Monoclinic Mg3Al2SiO8 from first principles

Mg3Al2SiO8 was derived from Mg3Sc2SiO8 (Cm; itself made from InGaZnO4 by substitution) by replacing Sc by Al.

The geometry is from HSE06 (VASP, 520 eV cutoff) under symmetry constraints. Values from r2SCAN (VASP) and the machine-learned potential MACE-MPA-0+D3(BJ) follow a separate relaxation.

Computing times, on virtual CPUs of a shared Intel Xeon server
Method | k-points | One run
HSE06 (VASP) | 4×2×4 | 4.8 min on 16 CPUs
r2SCAN (VASP) | 7×4×7 | 3.1 min on 2 CPUs
TPSS (VASP) | 7×4×7 | 6.3 min on 1 CPU
SCAN+rVV10 (VASP) | 7×4×7 | 5.4 min on 1 CPU
HSE06+BSE (VASP) | 7×4×7 | 20 min on 16 CPUs
MACE-MPA-0+D3(BJ) | n/a | under 1 s on 1 CPU
One run is the wall time to compute the 14-atom cell from scratch, at fixed geometry with those k-points, plus any analysis of its bands, orbitals and charges, which differs between methods. Semilocal runs correct the energies, forces and stresses of HSE06 (VASP) for a coarse k-mesh, and a single run's time leaves them out. The time of a method with +BSE in its name includes its semilocal bands and screening, but not the run whose gap it borrows.

The HSE06 k-mesh is coarse, which can put its gap about 0.1 eV off.

The crystal is monoclinic, Cm (No. 8), with a = 16.619 Å, b = 3.012 Å, c = 5.558 Å, β = 95.3°. Its sites are O 2a (0.4573, 0, 0.148), 2a (0.0717, 0, 0.411), 2a (0.1710, 0, 0.104), 2a (0.2872, 0, 0.421), 2a (0.9458, 0, 0.629), 2a (0.5545, 0, 0.836), 2a (0.6837, 0, 0.542), 2a (0.8001, 0, 0.930); Mg 2a (0.3356, 0, 0.115), 2a (0.8277, 0, 0.610), 2a (0.6773, 0, 0.901); Si 2a (0.1773, 0, 0.394); Al 2a (0.0012, 0, 0.958), 2a (0.5096, 0, 0.502).

Property | HSE06 | r2SCAN | MACE-MPA-0+D3(BJ)
Band gap (eV) | 5.34 | 4.34 | n/a
Formation energy (eV/atom) | −2.824 | −2.984 | −2.899
Volume per atom (Å³) | 9.89 | 9.88 | 10.06
Bulk modulus (GPa) | n/a | n/a | 161

In HSE06 the gap is indirect; the valence edge is mainly O p; the conduction edge is mainly O s and Al s. The force field rigid-ion Morse has no result, as it relaxes the crystal to another structure. Excitons were added by the Bethe-Salpeter equation (HSE06+BSE, in VASP), on PBEsol bands moved rigidly to the gap of HSE06. The equation's k-mesh and limited bands can put its refractive index 5% off, or 10% near the absorption edge. HSE06's gap is often 1 to 3 eV too narrow in a wide-gap crystal, and about 1 eV in a thin film, which puts the excitons too low by as much, and an index up to 15% too high. In HSE06+BSE, the mean refractive index at 589 nm is 1.80.

At 0 K, MACE-MPA-0+D3(BJ) finds no imaginary vibration in a supercell of 28 atoms.